Relaxed structures: Ge7S3Se2Te2

In Ge7S3Se2Te2, one Te atom in 4 (site 2 of 2) was replaced by As or I. All runs used one cell of 28 atoms, in which the atoms and the lattice relaxed.

Ge7S3Se2Te2 (P1), relaxed in PBEsol (our DFT code):
28
Lattice="0.1828 -8.1153 -0.0443 8.7338 -2.2305 -0.0457 4.9385 1.969 8.8829" pbc="T T T"
Te 6.021 -6.133 0.665
Te 5.929 -2.075 0.688
Ge 3.269 -6.345 1.164
Ge 3.177 -2.288 1.186
S 9.197 -8.145 1.733
S 9.106 -4.088 1.755
Ge 6.819 -8.295 2.569
Ge 6.728 -4.237 2.592
Se 3.657 -4.013 3.141
Se 3.565 0.045 3.164
Ge 9.791 -6.367 3.515
Ge 9.7 -2.309 3.537
Se 6.915 -6.12 4.526
Se 6.823 -2.063 4.549
Ge 4.336 -6.324 5.033
Ge 4.244 -2.267 5.055
Te 10.101 -8.226 5.558
Te 10.01 -4.168 5.58
Ge 7.345 -4.366 6.427
Ge 7.254 -0.308 6.449
S 4.492 -3.934 6.983
S 4.4 0.123 7.005
Ge 10.838 -6.301 7.49
Ge 10.746 -2.244 7.512
S 7.741 -6.079 8.253
S 7.649 -2.021 8.275
Ge 5.161 -2.264 8.811
Ge 5.069 1.793 8.834

Ge7S3Se2Te2 (P1), relaxed in HSE06 (our DFT code):
28
Lattice="0.4952 -8.6121 -0.1209 9.0342 -2.6966 -0.0998 4.9518 1.9839 8.8309" pbc="T T T"
Te 6.41 -6.69 0.567
Te 6.163 -2.384 0.627
Ge 3.669 -6.943 1.065
Ge 3.421 -2.637 1.126
S 9.632 -8.843 1.627
S 9.384 -4.537 1.687
Ge 7.303 -9.1 2.449
Ge 7.056 -4.794 2.509
Se 3.847 -4.303 3.095
Se 3.599 0.003 3.155
Ge 10.284 -7.154 3.403
Ge 10.036 -2.848 3.464
Se 7.297 -6.669 4.411
Se 7.05 -2.363 4.471
Ge 4.691 -6.871 4.898
Ge 4.443 -2.565 4.959
Te 10.648 -9.01 5.413
Te 10.4 -4.704 5.473
Ge 7.75 -4.98 6.313
Ge 7.502 -0.674 6.373
S 4.641 -4.14 6.903
S 4.393 0.166 6.963
Ge 11.318 -7.063 7.342
Ge 11.07 -2.757 7.402
S 8.127 -6.611 8.141
S 7.879 -2.305 8.201
Ge 5.322 -2.546 8.717
Ge 5.074 1.76 8.778

Ge7S3Se2Te2 (P1), relaxed in LDA (CP2K):
28
Lattice="0.2043 -8.0847 -0.0504 8.6764 -2.2465 -0.054 4.89 1.9545 8.8104" pbc="T T T"
Te 5.999 -6.118 0.653
Te 5.897 -2.075 0.678
Ge 3.274 -6.333 1.15
Ge 3.171 -2.29 1.175
S 9.151 -8.128 1.709
S 9.048 -4.085 1.734
Ge 6.784 -8.294 2.547
Ge 6.682 -4.252 2.572
Se 3.635 -3.999 3.108
Se 3.533 0.044 3.133
Ge 9.734 -6.381 3.459
Ge 9.632 -2.338 3.484
Se 6.872 -6.102 4.484
Se 6.77 -2.059 4.509
Ge 4.323 -6.312 4.986
Ge 4.221 -2.269 5.011
Te 10.043 -8.21 5.502
Te 9.94 -4.168 5.527
Ge 7.301 -4.371 6.369
Ge 7.198 -0.329 6.394
S 4.459 -3.92 6.924
S 4.357 0.123 6.949
Ge 10.759 -6.315 7.416
Ge 10.657 -2.272 7.442
S 7.702 -6.063 8.175
S 7.6 -2.021 8.2
Ge 5.131 -2.268 8.728
Ge 5.029 1.774 8.754

As substituting for Te (site 2 of 2) in Ge7S3Se2Te2 (P1), 1 in 4, relaxed in PBEsol (our DFT code):
28
Lattice="0.0453 -7.7432 0.023 8.5751 -1.9849 -0.1955 4.7354 1.8814 9.051" pbc="T T T"
Te 5.78 -5.848 0.596
Te 5.76 -1.99 0.665
Ge 3.012 -5.819 1.069
Ge 2.961 -1.965 1.083
S 8.911 -7.781 1.838
S 8.909 -3.929 1.865
Ge 6.496 -7.741 2.47
Ge 6.522 -3.948 2.479
Se 3.49 -3.903 3.325
Se 3.47 -0.024 3.307
Ge 9.474 -5.961 3.548
Ge 9.443 -1.923 3.515
Se 6.656 -1.994 4.65
Se 6.643 -5.882 4.676
Ge 4.034 -1.945 5.02
Ge 3.949 -5.832 5.073
As 9.821 -7.817 5.667
Te 9.745 -3.943 5.684
Ge 7.255 -0.05 6.326
Ge 7.028 -3.931 6.379
S 4.3 -3.939 7.309
S 4.281 -0.028 7.284
Ge 10.455 -6.014 7.405
Ge 10.441 -1.877 7.381
S 7.338 -5.895 8.543
S 7.305 -2.014 8.533
Ge 4.866 -5.891 8.943
Ge 4.818 -1.975 8.925

As substituting for Te (site 2 of 2) in Ge7S3Se2Te2 (P1), 1 in 4, relaxed in HSE06 (our DFT code) (doubtful: it relaxed to a cell whose proportions differ from the given one's by over 8%):
28
Lattice="0.0059 -7.6465 0.0068 8.6622 -1.9174 -0.5604 4.4322 1.9011 9.6883" pbc="T T T"
Te 5.709 -5.737 0.429
Te 5.718 -1.927 0.46
Ge 2.961 -5.737 1.036
Ge 2.947 -1.919 1.027
S 8.823 -7.649 1.8
S 8.822 -3.842 1.855
Ge 6.42 -7.632 2.265
Ge 6.425 -3.855 2.291
Ge 9.366 -5.783 3.437
Ge 9.374 -1.879 3.408
Se 3.305 -3.831 3.609
Se 3.308 0.003 3.586
Se 6.543 -5.754 4.804
Se 6.563 -1.909 4.781
Ge 3.906 -1.903 5.22
Ge 3.743 -5.741 5.302
As 9.776 -7.658 5.812
Te 9.728 -3.83 5.83
Ge 6.993 -3.846 6.433
Ge 7.218 0.005 6.416
Ge 10.314 -5.883 7.541
Ge 10.306 -1.783 7.548
S 4.046 -3.857 7.928
S 4.035 0.012 7.931
S 6.935 -5.751 9.18
S 6.903 -1.927 9.192
Ge 4.518 -5.754 9.514
Ge 4.475 -1.918 9.504

As substituting for Te (site 2 of 2) in Ge7S3Se2Te2 (P1), 1 in 4, relaxed in LDA (CP2K):
28
Lattice="0.0562 -7.6932 0.0163 8.504 -1.9848 -0.2181 4.6685 1.8699 8.9994" pbc="T T T"
Te 5.74 -5.809 0.579
Te 5.712 -1.978 0.649
Ge 3.004 -5.798 1.054
Ge 2.949 -1.972 1.072
S 8.84 -7.728 1.804
S 8.829 -3.89 1.841
Ge 6.444 -7.695 2.427
Ge 6.462 -3.923 2.443
Se 3.454 -3.883 3.305
Se 3.427 -0.026 3.289
Ge 9.358 -1.934 3.449
Ge 9.403 -5.941 3.497
Se 6.564 -5.85 4.646
Se 6.577 -1.984 4.621
Ge 3.924 -5.816 5.035
Ge 4.001 -1.949 4.987
As 9.725 -7.764 5.613
Te 9.643 -3.917 5.632
Ge 6.954 -3.915 6.322
Ge 7.176 -0.059 6.278
S 4.222 -0.013 7.242
Ge 10.34 -5.98 7.323
S 4.244 -3.898 7.266
Ge 10.325 -1.864 7.305
S 7.26 -5.863 8.491
S 7.222 -2.008 8.482
Ge 4.826 -5.866 8.882
Ge 4.769 -1.983 8.856

I substituting for Te (site 2 of 2) in Ge7S3Se2Te2 (P1), 1 in 4, relaxed in PBEsol (our DFT code):
28
Lattice="0.0899 -7.9025 -0.016 8.6969 -2.0768 -0.1267 4.8709 1.9419 9.1297" pbc="T T T"
Te 5.934 -5.971 0.73
Te 5.891 -2.032 0.714
Ge 3.063 -2.015 1.044
Ge 3.072 -5.989 1.059
S 9.148 -7.958 1.827
S 9.108 -4.015 1.857
Ge 6.743 -7.999 2.553
Ge 6.654 -3.969 2.578
Se 3.62 -3.979 3.27
Se 3.574 -0.052 3.288
Ge 9.69 -5.979 3.411
Ge 9.657 -2.17 3.463
Se 6.759 -5.995 4.729
Se 6.715 -2.023 4.74
Ge 4.195 -5.98 4.999
Ge 4.105 -2.039 5.017
I 9.903 -7.974 5.747
Te 9.907 -4.039 5.759
Ge 7.181 -4.02 6.488
Ge 6.922 -0.071 6.541
S 4.453 -3.957 7.37
S 4.438 -0.022 7.359
Ge 10.761 -5.935 7.721
Ge 10.716 -2.164 7.69
S 7.559 -5.977 8.569
S 7.526 -2.061 8.581
Ge 5.068 -5.967 8.964
Ge 5.062 -2.104 9.001

I substituting for Te (site 2 of 2) in Ge7S3Se2Te2 (P1), 1 in 4, relaxed in LDA (CP2K):
28
Lattice="0.1096 -7.8613 -0.0262 8.6321 -2.0885 -0.1597 4.7938 1.9307 9.0714" pbc="T T T"
Te 5.901 -5.946 0.699
Te 5.856 -2.028 0.696
Ge 3.079 -5.998 1.045
Ge 3.06 -2.036 1.027
S 9.079 -7.909 1.787
S 9.037 -3.997 1.805
Ge 6.695 -7.971 2.507
Ge 6.612 -3.97 2.53
Se 3.582 -3.958 3.239
Ge 9.618 -5.981 3.331
Se 3.528 -0.047 3.268
Ge 9.579 -2.183 3.399
Se 6.694 -5.97 4.686
Se 6.633 -2.017 4.704
Ge 4.163 -5.963 4.961
Ge 4.068 -2.054 4.981
I 9.817 -7.937 5.673
Te 9.809 -4.023 5.701
Ge 7.112 -4.026 6.417
Ge 6.843 -0.101 6.48
S 4.384 -3.915 7.31
S 4.36 0.003 7.305
Ge 10.654 -5.92 7.631
Ge 10.586 -2.168 7.604
S 7.488 -5.952 8.501
S 7.443 -2.048 8.518
Ge 5.024 -5.962 8.88
Ge 5.01 -2.103 8.929
